Relaxed structures: CdSnCl6

In CdSnCl6, every Sn atom was replaced by Si, Ge or Pb. Each began in the structure of CdSnCl6, and the atoms and the lattice relaxed within its symmetry.

CdSnCl6 (R-3), relaxed in HSE06 (VASP):
{"group": "R-3", "cell": {"a": 6.385, "c": 17.399}, "sites": [["Cd", "3a", 0, 0, 0], ["Cl", "18f", 0.0032, 0.6865, 0.4196], ["Sn", "3b", 0, 0, 0.5]]}

CdSnCl6 (R-3), relaxed in PBEsol (GPAW):
{"group": "R-3", "cell": {"a": 6.26, "c": 17.186}, "sites": [["Cd", "3a", 0, 0, 0], ["Cl", "18f", 0.0051, 0.6555, 0.0854], ["Sn", "3b", 0, 0, 0.5]]}

CdSnCl6 (R-3), relaxed in mBEEF (VASP):
{"group": "R-3", "cell": {"a": 6.42, "c": 17.472}, "sites": [["Cd", "3a", 0, 0, 0], ["Cl", "18f", 0.0032, 0.3158, 0.4198], ["Sn", "3b", 0, 0, 0.5]]}

CdSnCl6 (R-3), relaxed in optB88-vdW (SIESTA):
{"group": "R-3", "cell": {"a": 6.309, "c": 17.389}, "sites": [["Cd", "3a", 0, 0, 0], ["Cl", "18f", 0.0094, 0.3592, 0.915], ["Sn", "3b", 0, 0, 0.5]]}

CdSiCl6 (R-3), relaxed in mBEEF (VASP):
{"group": "R-3", "cell": {"a": 6.204, "c": 16.725}, "sites": [["Cd", "3a", 0, 0, 0], ["Cl", "18f", 0.0076, 0.2972, 0.4243], ["Si", "3b", 0, 0, 0.5]]}

CdGeCl6 (R-3), relaxed in PBEsol (GPAW):
{"group": "R-3", "cell": {"a": 6.122, "c": 16.724}, "sites": [["Cd", "3a", 0, 0, 0], ["Cl", "18f", 0.0145, 0.6966, 0.4212], ["Ge", "3b", 0, 0, 0.5]]}

CdGeCl6 (R-3), relaxed in r2SCAN (VASP):
{"group": "R-3", "cell": {"a": 6.175, "c": 16.898}, "sites": [["Cd", "3a", 0, 0, 0], ["Cl", "18f", 0.0126, 0.3138, 0.4219], ["Ge", "3b", 0, 0, 0.5]]}

CdGeCl6 (R-3), relaxed in mBEEF (VASP):
{"group": "R-3", "cell": {"a": 6.321, "c": 16.991}, "sites": [["Cd", "3a", 0, 0, 0], ["Cl", "18f", 0.004, 0.3033, 0.4222], ["Ge", "3b", 0, 0, 0.5]]}

CdGeCl6 (R-3), relaxed in optB88-vdW (SIESTA):
{"group": "R-3", "cell": {"a": 6.172, "c": 17.009}, "sites": [["Cd", "3a", 0, 0, 0], ["Cl", "18f", 0.0017, 0.6383, 0.0875], ["Ge", "3b", 0, 0, 0.5]]}

CdPbCl6 (R-3), relaxed in HSE06 (VASP):
{"group": "R-3", "cell": {"a": 6.47, "c": 17.686}, "sites": [["Cd", "3a", 0, 0, 0], ["Cl", "18f", 0.0015, 0.3235, 0.4179], ["Pb", "3b", 0, 0, 0.5]]}

CdPbCl6 (R-3), relaxed in PBEsol (GPAW):
{"group": "R-3", "cell": {"a": 6.339, "c": 17.484}, "sites": [["Cd", "3a", 0, 0, 0], ["Cl", "18f", 0.0033, 0.6599, 0.9166], ["Pb", "3b", 0, 0, 0.5]]}

CdPbCl6 (R-3), relaxed in r2SCAN (VASP):
{"group": "R-3", "cell": {"a": 6.404, "c": 17.692}, "sites": [["Cd", "3a", 0, 0, 0], ["Cl", "18f", 0.0006, 0.342, 0.0839], ["Pb", "3b", 0, 0, 0.5]]}

CdPbCl6 (R-3), relaxed in mBEEF (VASP):
{"group": "R-3", "cell": {"a": 6.516, "c": 17.802}, "sites": [["Cd", "3a", 0, 0, 0], ["Cl", "18f", 0.0016, 0.3238, 0.4178], ["Pb", "3b", 0, 0, 0.5]]}

CdGeCl6 (R-3), held on the lattice of CdSnCl6, relaxed in HSE06 (VASP):
{"group": "R-3", "cell": {"a": 6.389, "c": 17.401}, "sites": [["Cd", "3a", 0, 0, 0], ["Cl", "18f", 0.0092, 0.3016, 0.5766], ["Ge", "3b", 0, 0, 0.5]]}

CdGeCl6 (R-3), held on the lattice of CdSnCl6, relaxed in PBEsol (GPAW):
{"group": "R-3", "cell": {"a": 6.26, "c": 17.185}, "sites": [["Cd", "3a", 0, 0, 0], ["Cl", "18f", 0.0008, 0.3052, 0.5778], ["Ge", "3b", 0, 0, 0.5]]}

CdGeCl6 (R-3), held on the lattice of CdSnCl6, relaxed in r2SCAN (VASP):
{"group": "R-3", "cell": {"a": 6.318, "c": 17.378}, "sites": [["Cd", "3a", 0, 0, 0], ["Cl", "18f", 0.0022, 0.6993, 0.5771], ["Ge", "3b", 0, 0, 0.5]]}

CdGeCl6 (R-3), held on the lattice of CdSnCl6, relaxed in mBEEF (VASP):
{"group": "R-3", "cell": {"a": 6.42, "c": 17.472}, "sites": [["Cd", "3a", 0, 0, 0], ["Cl", "18f", 0.0062, 0.7057, 0.5767], ["Ge", "3b", 0, 0, 0.5]]}
